As2OSe2 (P21)

This crystal was modelled from As2OS2 (P1) by replacing S by Se.

Structure relaxed by r2SCAN+D3(BJ) in our DFT code. Relaxed separately: the hybrid HSE06+D3(BJ) (our DFT code) and rVV10 (our DFT code).

Computing times, on virtual CPUs of a shared AMD EPYC server
Method | k-points | One run
r2SCAN+D3(BJ) (our DFT code) | 6×5×3 | 1.7 min on 1 CPU
r2SCAN+D3(BJ) (VASP) | 6×5×3 | not given
rVV10 (our DFT code) | 6×5×3 | 79 s on 1 CPU
r2SCAN+D4 (VASP) | 6×5×3 | not given
rMGGAC (VASP) | 6×5×3 | not given
HISS (our DFT code) | 3×3×2 | 80 s on 1 CPU
HSE06+D3(BJ) (our DFT code) | 4×3×2 | 83 s on 1 CPU
One run is the wall time to compute the 10-atom cell from scratch, at fixed geometry with those k-points, plus any analysis of its bands, orbitals and charges, which differs between methods. Semilocal runs correct the energies, forces and stresses of HSE06+D3(BJ) (our DFT code) for a coarse k-mesh, and a single run's time leaves them out.

An atom moved by 1.0 Å as the cell relaxed, so its bonds may not be those that it was built with. HSE06+D3(BJ) (our DFT code): In tests on layered crystals, this functional made a layer's own lattice about 1% too small, and put the layers about 3% too close. The HSE06+D3(BJ) k-mesh is coarse, which can put its gap about 0.05 eV off. A review of the runs doubts the band gap, volume per atom and formation energy from PBEsol+D3(BJ) (SIESTA), as this method may have relaxed the cell to another structure than the given one.

data_As2OSe2
_symmetry_space_group_name_H-M 'P21'
_symmetry_Int_Tables_number 4
_cell_length_a 5.615
_cell_length_b 4.394
_cell_length_c 9.053
_cell_angle_alpha 90
_cell_angle_beta 100.16
_cell_angle_gamma 90
loop_
_atom_site_label
_atom_site_fract_x
_atom_site_fract_y
_atom_site_fract_z
O1 0.0241 0.7671 0.5679
Se1 0.7659 0.3568 0.0716
Se2 0.5011 0.3309 0.6529
As1 0.3838 0.4977 0.135
As2 0.0551 0.3803 0.6277

At 0 K, r2SCAN+D3(BJ) finds no imaginary vibration at the zone centre.

Property | Method and value
Band gap (eV) | r2SCAN+D3(BJ) gives 0.80, HSE06+D3(BJ) gives 0.94, rVV10 gives 0.38
Formation energy (eV/atom) | r2SCAN+D3(BJ) gives −0.476, HSE06+D3(BJ) gives −0.433, rVV10 gives −0.474
Volume per atom (Å³) | r2SCAN+D3(BJ) gives 21.99, HSE06+D3(BJ) gives 20.64, rVV10 gives 22.46
Bulk modulus (GPa) | HSE06+D3(BJ) gives 24, rVV10 gives 24

In r2SCAN+D3(BJ) the gap is indirect; the conduction edge is mainly As p and Se p. The hybrid HISS in our DFT code disagrees on the band gap, giving 1.40 eV. Local-orbital PBEsol+D3(BJ) in the program SIESTA disagrees on the band gap, giving 0.00 eV.